Relaxed structures: NbRu2Al

In NbRu2Al, one Al atom in 8 was replaced by Ti, V or Mo. All runs used one cell of 32 atoms, in which the atoms and the lattice relaxed.

Ti substituting for Al in NbRu2Al (Fm-3m), 1 in 8, relaxed in r2SCAN (VASP):
{"group": "Fm-3m", "cell": {"a": 12.33}, "sites": [["Al", "4a", 0, 0, 0], ["Al", "24d", 0, 0.25, 0.25], ["Nb", "8c", 0.25, 0.25, 0.25], ["Nb", "24e", 0, 0, 0.2477], ["Ru", "32f", 0.1243, 0.1243, 0.3757], ["Ru", "32f", 0.1255, 0.1255, 0.1255], ["Ti", "4b", 0, 0, 0.5]]}

Ti substituting for Al in NbRu2Al (Fm-3m), 1 in 8, relaxed in PBEsol (VASP):
{"group": "Fm-3m", "cell": {"a": 12.263}, "sites": [["Al", "4a", 0, 0, 0], ["Al", "24d", 0, 0.25, 0.25], ["Nb", "8c", 0.25, 0.25, 0.25], ["Nb", "24e", 0, 0, 0.2478], ["Ru", "32f", 0.1242, 0.1242, 0.3758], ["Ru", "32f", 0.1256, 0.1256, 0.1256], ["Ti", "4b", 0, 0, 0.5]]}

V substituting for Al in NbRu2Al (Fm-3m), 1 in 8, spin-polarized, relaxed in r2SCAN (VASP):
{"group": "Fm-3m", "cell": {"a": 12.319}, "sites": [["Al", "4a", 0, 0, 0], ["Al", "24d", 0, 0.25, 0.25], ["Nb", "8c", 0.25, 0.25, 0.25], ["Nb", "24e", 0, 0, 0.2498], ["Ru", "32f", 0.125, 0.125, 0.375], ["Ru", "32f", 0.1254, 0.1254, 0.1254], ["V", "4b", 0, 0, 0.5]]}

V substituting for Al in NbRu2Al (Fm-3m), 1 in 8, spin-polarized, relaxed in PBEsol (VASP):
{"group": "Fm-3m", "cell": {"a": 12.245}, "sites": [["Al", "4a", 0, 0, 0], ["Al", "24d", 0, 0.25, 0.25], ["Nb", "8c", 0.25, 0.25, 0.25], ["Nb", "24e", 0, 0, 0.2494], ["Ru", "32f", 0.1242, 0.1242, 0.3758], ["Ru", "32f", 0.1256, 0.1256, 0.1256], ["V", "4b", 0, 0, 0.5]]}

Mo substituting for Al in NbRu2Al (Fm-3m), 1 in 8, relaxed in r2SCAN (VASP):
{"group": "Fm-3m", "cell": {"a": 12.33}, "sites": [["Al", "4a", 0, 0, 0], ["Al", "24d", 0, 0.25, 0.25], ["Mo", "4b", 0, 0, 0.5], ["Nb", "8c", 0.25, 0.25, 0.25], ["Nb", "24e", 0, 0, 0.2498], ["Ru", "32f", 0.1254, 0.1254, 0.1254], ["Ru", "32f", 0.126, 0.126, 0.374]]}

Mo substituting for Al in NbRu2Al (Fm-3m), 1 in 8, relaxed in PBEsol (VASP):
{"group": "Fm-3m", "cell": {"a": 12.264}, "sites": [["Al", "4a", 0, 0, 0], ["Al", "24d", 0, 0.25, 0.25], ["Mo", "4b", 0, 0, 0.5], ["Nb", "8c", 0.25, 0.25, 0.25], ["Nb", "24e", 0, 0, 0.2498], ["Ru", "32f", 0.1255, 0.1255, 0.1255], ["Ru", "32f", 0.1258, 0.1258, 0.3742]]}
